Crystal record: PtSnSb (Pmn21)

PtSnSb was derived from NiSnSb (Pmn21) by replacing Ni by Pt.

Method
Structure relaxed by r2SCAN in our DFT code. Relaxed separately: PBEsol (our DFT code).

Computing times, on virtual CPUs of a shared AMD EPYC server
Method | k-points | One run
r2SCAN (our DFT code) | 11×7×6 | 2.2 min on 1 CPU
PBEsol (our DFT code) | 11×7×6 | 74 s on 1 CPU
MS-PBEl (VASP) | 11×7×6 | not given
r2SCAN+rVV10 (our DFT code) | 11×7×6 | 1.7 min on 2 CPUs
HSE06 (our DFT code) | 9×6×5 | 74 s on 6 CPUs
HSE12s (our DFT code) | 9×6×5 | 78 s on 6 CPUs
One run is the wall time to compute the 6-atom cell from scratch, at fixed geometry with those k-points, plus any analysis of its bands, orbitals and charges, which differs between methods.

The plasma energy is the unscreened one, from the bands' slopes on the Fermi surface, which was sampled on a fine grid of its own, and not on the k-mesh. It is not the plasmon's energy, which is shifted by transitions between bands. Among metals that have been measured, Drude fits to optical data mostly come within 10% of such values for simple and noble metals. They are up to about 40% lower for transition metals and their compounds, and lower still for strongly correlated ones. The mean over directions is a root mean square. Spin-orbit coupling can matter with Pt: in tests on metals with 5d elements, it lowered the plasma energy by 5% typically and 17% at most. The resistivity is only the part that phonons cause in a perfect, ordered crystal, by the Boltzmann equation with harmonic phonons and no thermal expansion. In tests, half of 74 compounds measured 1.1 to 2 times r2SCAN's value, or 1.2 to 2.1 times PBEsol's, in part from their defects. A quarter measured more, carbides often several times as much, and a few about a third less than was computed. Spin-orbit coupling is left out, and can matter with Pt: in tests with Ta, W, Re, Ir and Pt, leaving it out put the resistivity 4 to 36% low. The mean over directions is the inverse of the mean conductivity, and is near a polycrystal's value.

Structure
data_PtSnSb
_symmetry_space_group_name_H-M 'Pmn21'
_symmetry_Int_Tables_number 31
_cell_length_a 3.813
_cell_length_b 5.509
_cell_length_c 6.726
_cell_angle_alpha 90
_cell_angle_beta 90
_cell_angle_gamma 90
loop_
_atom_site_label
_atom_site_fract_x
_atom_site_fract_y
_atom_site_fract_z
Pt1 0 0.2427 0.0007
Sn1 0 0.4546 0.3589
Sb1 0 0.0545 0.6351

Properties
Method | Formation energy (eV/atom) | Volume per atom (Å³) | Resistivity from phonons at 300 K (mean over directions), in μΩ cm | Drude plasma energy (mean over directions), in eV
r2SCAN | −0.487 | 23.55 | 18.5 | 4.81
PBEsol | −0.473 | 23.13 | 20.5 | 4.77

It has no band gap in r2SCAN. It has none in HSE06 or HSE12s either. The machine-learned potential SevenNet-l3i5 has no result, as it relaxes the crystal to another structure.

Stability
At 0 K, r2SCAN finds no imaginary vibration in a supercell of 96 atoms.